Relaxed structures: AlF3

A uniaxial stress strained AlF3 along [001]. Positive strain is tensile. The atoms and the rest of the lattice relaxed, so that the only stress is the imposed one.

AlF3 (Pm-3m), -1.5% uniaxial strain along [001], relaxed in PBEsol (VASP):
{"group": "P4/mmm", "cell": {"a": 3.614, "c": 3.554}, "sites": [["Al", "1a", 0, 0, 0], ["F", "1b", 0, 0, 0.5], ["F", "2f", 0, 0.5, 0]]}

AlF3 (Pm-3m), +1.5% uniaxial strain along [001], relaxed in PBEsol (VASP):
{"group": "P4/mmm", "cell": {"a": 3.602, "c": 3.662}, "sites": [["Al", "1a", 0, 0, 0], ["F", "1b", 0, 0, 0.5], ["F", "2f", 0, 0.5, 0]]}

AlF3 (Pm-3m), +3% uniaxial strain along [001], relaxed in PBEsol (VASP):
{"group": "P4/mmm", "cell": {"a": 3.597, "c": 3.716}, "sites": [["Al", "1a", 0, 0, 0], ["F", "1b", 0, 0, 0.5], ["F", "2f", 0, 0.5, 0]]}

AlF3 (Pm-3m), +3% uniaxial strain along [001], other dimensions held, relaxed in PBEsol (VASP):
{"group": "P4/mmm", "cell": {"a": 3.608, "c": 3.716}, "sites": [["Al", "1a", 0, 0, 0], ["F", "1b", 0, 0, 0.5], ["F", "2f", 0, 0.5, 0]]}
